Relaxed structures: YSbTe4

In YSbTe4 at 1.5 GPa, every Sb atom was replaced by V or Ta. Each began in the structure of YSbTe4, and the atoms and the lattice relaxed at 1.5 GPa within its symmetry.

YSbTe4 (P-6m2), at 1.5 GPa, relaxed in PBE (VASP):
{"group": "P-6m2", "cell": {"a": 4.283, "c": 12.336}, "sites": [["Sb", "1a", 0, 0, 0], ["Te", "2g", 0, 0, 0.3577], ["Te", "2h", "1/3", "2/3", 0.1525], ["Y", "1d", "1/3", "2/3", 0.5]]}

YVTe4 (P-6m2), at 1.5 GPa, spin-polarized, relaxed in PBE (VASP):
{"group": "P-6m2", "cell": {"a": 3.73, "c": 14.382}, "sites": [["Te", "2g", 0, 0, 0.3502], ["Te", "2h", "1/3", "2/3", 0.1184], ["V", "1a", 0, 0, 0], ["Y", "1d", "1/3", "2/3", 0.5]]}

YTaTe4 (P-6m2), at 1.5 GPa, relaxed in PBE (VASP):
{"group": "P-6m2", "cell": {"a": 3.762, "c": 14.625}, "sites": [["Ta", "1a", 0, 0, 0], ["Te", "2g", 0, 0, 0.3534], ["Te", "2h", "1/3", "2/3", 0.1234], ["Y", "1d", "1/3", "2/3", 0.5]]}
